Relaxed structures: Bi2Te3

Biaxial strain was applied to Bi2Te3 in the (0001) plane. Positive strain is tensile. The atoms and the rest of the lattice relaxed, so that the only stress is the imposed one.

Bi2Te3 (R-3m), +1% biaxial strain in the (0001) plane, relaxed in PBE+D3(BJ) (GPAW):
{"group": "R-3m", "cell": {"a": 4.422, "c": 29.874}, "sites": [["Bi", "6c", 0, 0, 0.4003], ["Te", "3a", 0, 0, 0], ["Te", "6c", 0, 0, 0.209]]}

Bi2Te3 (R-3m), +2% biaxial strain in the (0001) plane, relaxed in PBE+D3(BJ) (GPAW):
{"group": "R-3m", "cell": {"a": 4.466, "c": 29.531}, "sites": [["Bi", "6c", 0, 0, 0.4004], ["Te", "3a", 0, 0, 0], ["Te", "6c", 0, 0, 0.209]]}

Bi2Te3 (R-3m), +2% biaxial strain in the (0001) plane, other dimensions held, relaxed in PBE+D3(BJ) (GPAW):
{"group": "R-3m", "cell": {"a": 4.466, "c": 30.203}, "sites": [["Bi", "6c", 0, 0, 0.3998], ["Te", "3a", 0, 0, 0], ["Te", "6c", 0, 0, 0.2105]]}
